Relaxed structures: YZr4N4

Films of YZr4N4 with (001) faces were cut to different thicknesses. Each has the bulk's composition, and bare surfaces. Indices refer to the conventional cell of the ordered crystal (I4/m). The in-plane lattice was held at the bulk's, and all atoms relaxed.

YZr4N4 (I4/m), relaxed in r2SCAN+D3(BJ)-ATM:
{"group": "I4/m", "cell": {"a": 7.411, "c": 4.558}, "sites": [["N", "8h", 0.1017, 0.3081, 0], ["Y", "2a", 0, 0, 0], ["Zr", "8h", 0.1106, 0.3149, 0.5]]}

The (001) surface of YZr4N4 (I4/m), 4.5 Å film, relaxed in r2SCAN:
18
Lattice="7.4302 0 0 0 7.4302 0 0 0 15.2714" pbc="T T F"
Y 3.715 3.715 6.347
N 2.955 1.41 6.435
N 6.02 2.955 6.435
N 1.41 4.476 6.435
N 4.476 6.02 6.435
Zr 5.078 0.799 6.605
Zr 0.799 2.352 6.605
Zr 6.631 5.078 6.605
Zr 2.352 6.631 6.605
Zr 2.916 1.363 8.666
Zr 6.067 2.916 8.666
Zr 1.363 4.514 8.666
Zr 4.514 6.067 8.666
N 5.125 0.76 8.837
N 0.76 2.305 8.837
N 6.67 5.125 8.837
N 2.305 6.67 8.837
Y 0 0 8.924

The (001) surface of YZr4N4 (I4/m), 4.5 Å film, relaxed in PBEsol:
18
Lattice="7.3669 0 0 0 7.3669 0 0 0 15.2714" pbc="T T F"
N 2.923 1.395 6.445
N 5.972 2.923 6.445
Y 3.683 3.683 6.378
N 1.395 4.444 6.445
N 4.444 5.972 6.445
Zr 5.035 0.797 6.609
Zr 0.797 2.332 6.609
Zr 6.57 5.035 6.609
Zr 2.332 6.57 6.609
Zr 2.886 1.352 8.663
Zr 6.015 2.886 8.663
Zr 1.352 4.481 8.663
Zr 4.481 6.015 8.663
N 5.079 0.76 8.827
N 0.76 2.288 8.827
N 6.607 5.079 8.827
N 2.288 6.607 8.827
Y 0 0 8.894

The (001) surface of YZr4N4 (I4/m), 4.5 Å film, relaxed in r2SCAN+D3(BJ)-ATM:
18
Lattice="7.4111 0 0 0 7.4111 0 0 0 15.2714" pbc="T T F"
Y 3.706 3.706 6.344
N 2.946 1.406 6.433
N 6.005 2.946 6.433
N 1.406 4.465 6.433
N 4.465 6.005 6.433
Zr 5.069 0.795 6.605
Zr 0.795 2.342 6.605
Zr 6.616 5.069 6.605
Zr 2.342 6.616 6.605
Zr 2.91 1.363 8.666
Zr 6.048 2.91 8.666
Zr 1.363 4.501 8.666
Zr 4.501 6.048 8.666
N 5.111 0.76 8.838
N 0.76 2.3 8.838
N 6.652 5.111 8.838
N 2.3 6.652 8.838
Y 0 0 8.927

The (001) surface of YZr4N4 (I4/m), 6.8 Å film, relaxed in r2SCAN:
27
Lattice="7.4302 0 0 0 7.4302 0 0 0 17.5427" pbc="T T F"
Y 3.715 3.715 6.268
N 2.934 1.42 6.409
N 6.011 2.934 6.409
N 1.42 4.497 6.409
N 4.497 6.011 6.409
Zr 5.052 0.833 6.627
Zr 0.833 2.378 6.627
Zr 6.597 5.052 6.627
Zr 2.378 6.597 6.627
Y 0 0 8.771
N 5.14 0.76 8.771
Zr 2.935 1.474 8.771
N 0.76 2.291 8.771
Zr 5.956 2.935 8.771
Zr 1.474 4.496 8.771
N 6.67 5.14 8.771
Zr 4.496 5.956 8.771
N 2.291 6.67 8.771
Zr 5.052 0.833 10.916
Zr 0.833 2.378 10.916
Zr 6.597 5.052 10.916
Zr 2.378 6.597 10.916
N 2.934 1.42 11.134
N 6.011 2.934 11.134
N 1.42 4.497 11.134
N 4.497 6.011 11.134
Y 3.715 3.715 11.275

The (001) surface of YZr4N4 (I4/m), 6.8 Å film, relaxed in PBEsol:
27
Lattice="7.3669 0 0 0 7.3669 0 0 0 17.5427" pbc="T T F"
Y 3.683 3.683 6.307
N 2.911 1.408 6.429
N 5.959 2.911 6.429
N 1.408 4.456 6.429
N 4.456 5.959 6.429
Zr 5.012 0.824 6.637
Zr 0.824 2.355 6.637
Zr 6.543 5.012 6.637
Zr 2.355 6.543 6.637
Y 0 0 8.771
N 5.093 0.762 8.771
Zr 2.896 1.438 8.771
N 0.762 2.274 8.771
Zr 5.929 2.896 8.771
Zr 1.438 4.471 8.771
N 6.605 5.093 8.771
Zr 4.471 5.929 8.771
N 2.274 6.605 8.771
Zr 5.012 0.824 10.906
Zr 0.824 2.355 10.906
Zr 6.543 5.012 10.906
Zr 2.355 6.543 10.906
N 2.911 1.408 11.114
N 5.959 2.911 11.114
N 1.408 4.456 11.114
N 4.456 5.959 11.114
Y 3.683 3.683 11.236

The (001) surface of YZr4N4 (I4/m), 6.8 Å film, relaxed in r2SCAN+D3(BJ)-ATM:
27
Lattice="7.4111 0 0 0 7.4111 0 0 0 17.5427" pbc="T T F"
Y 3.706 3.706 6.268
N 2.925 1.415 6.409
N 5.996 2.925 6.409
N 1.415 4.487 6.409
N 4.487 5.996 6.409
Zr 5.042 0.829 6.628
Zr 0.829 2.369 6.628
Zr 6.582 5.042 6.628
Zr 2.369 6.582 6.628
Y 0 0 8.771
N 5.127 0.757 8.771
Zr 2.929 1.474 8.771
N 0.757 2.284 8.771
Zr 5.937 2.929 8.771
Zr 1.474 4.483 8.771
N 6.654 5.127 8.771
Zr 4.483 5.937 8.771
N 2.284 6.654 8.771
Zr 5.042 0.829 10.915
Zr 0.829 2.369 10.915
Zr 6.582 5.042 10.915
Zr 2.369 6.582 10.915
N 2.925 1.415 11.133
N 5.996 2.925 11.133
N 1.415 4.487 11.133
N 4.487 5.996 11.133
Y 3.706 3.706 11.275

The (001) surface of YZr4N4 (I4/m), 9.1 Å film, relaxed in r2SCAN:
36
Lattice="7.4302 0 0 0 7.4302 0 0 0 19.8141" pbc="T T F"
Y 3.715 3.715 6.41
N 2.948 1.416 6.454
N 6.014 2.948 6.454
N 1.416 4.483 6.454
N 4.483 6.014 6.454
Zr 5.075 0.833 6.598
Zr 0.833 2.355 6.598
Zr 6.598 5.075 6.598
Zr 2.355 6.598 6.598
N 5.141 0.754 8.731
N 0.754 2.289 8.731
N 6.676 5.141 8.731
N 2.289 6.676 8.731
Y 0 0 8.784
Zr 2.909 1.402 8.798
Zr 6.029 2.909 8.798
Zr 1.402 4.522 8.798
Zr 4.522 6.029 8.798
Zr 5.117 0.806 11.016
Zr 0.806 2.313 11.016
Y 3.715 3.715 11.03
Zr 6.624 5.117 11.016
Zr 2.313 6.624 11.016
N 2.961 1.426 11.083
N 6.004 2.961 11.083
N 1.426 4.469 11.083
N 4.469 6.004 11.083
Zr 2.882 1.36 13.216
Zr 6.07 2.882 13.216
Zr 1.36 4.548 13.216
Zr 4.548 6.07 13.216
Y 0 0 13.404
N 5.131 0.767 13.36
N 0.767 2.299 13.36
N 6.663 5.131 13.36
N 2.299 6.663 13.36

The (001) surface of YZr4N4 (I4/m), 9.1 Å film, relaxed in PBEsol:
36
Lattice="7.3669 0 0 0 7.3669 0 0 0 19.8141" pbc="T T F"
Y 3.683 3.683 6.439
N 2.917 1.402 6.47
N 5.965 2.917 6.47
N 1.402 4.449 6.47
N 4.449 5.965 6.47
Zr 5.03 0.826 6.621
Zr 0.826 2.337 6.621
Zr 6.541 5.03 6.621
Zr 2.337 6.541 6.621
N 5.098 0.752 8.75
N 0.752 2.269 8.75
N 6.615 5.098 8.75
N 2.269 6.615 8.75
Y 0 0 8.783
Zr 2.881 1.384 8.799
Zr 5.983 2.881 8.799
Zr 1.384 4.485 8.799
Zr 4.485 5.983 8.799
Zr 5.068 0.802 11.015
Zr 0.802 2.299 11.015
Y 3.683 3.683 11.032
Zr 6.565 5.068 11.015
Zr 2.299 6.565 11.015
N 2.931 1.415 11.064
N 5.952 2.931 11.064
N 1.415 4.436 11.064
N 4.436 5.952 11.064
Zr 2.858 1.346 13.194
Zr 6.021 2.858 13.194
Zr 1.346 4.509 13.194
Zr 4.509 6.021 13.194
N 5.086 0.766 13.344
N 0.766 2.281 13.344
N 6.601 5.086 13.344
N 2.281 6.601 13.344
Y 0 0 13.375

The (001) surface of YZr4N4 (I4/m), 9.1 Å film, relaxed in r2SCAN+D3(BJ)-ATM:
36
Lattice="7.4111 0 0 0 7.4111 0 0 0 19.8141" pbc="T T F"
Y 3.706 3.706 6.412
N 2.939 1.412 6.457
N 5.999 2.939 6.457
N 1.412 4.472 6.457
N 4.472 5.999 6.457
Zr 5.066 0.829 6.602
Zr 0.829 2.346 6.602
Zr 6.582 5.066 6.602
Zr 2.346 6.582 6.602
N 5.128 0.753 8.732
N 0.753 2.284 8.732
N 6.659 5.128 8.732
N 2.284 6.659 8.732
Y 0 0 8.789
Zr 2.902 1.401 8.8
Zr 6.01 2.902 8.8
Zr 1.401 4.509 8.8
Zr 4.509 6.01 8.8
Zr 5.106 0.803 11.014
Zr 0.803 2.305 11.014
Y 3.706 3.706 11.025
Zr 6.608 5.106 11.014
Zr 2.305 6.608 11.014
N 2.953 1.422 11.082
N 5.989 2.953 11.082
N 1.422 4.458 11.082
N 4.458 5.989 11.082
Zr 2.876 1.36 13.213
Zr 6.051 2.876 13.213
Zr 1.36 4.535 13.213
Zr 4.535 6.051 13.213
Y 0 0 13.402
N 5.118 0.767 13.357
N 0.767 2.293 13.357
N 6.644 5.118 13.357
N 2.293 6.644 13.357
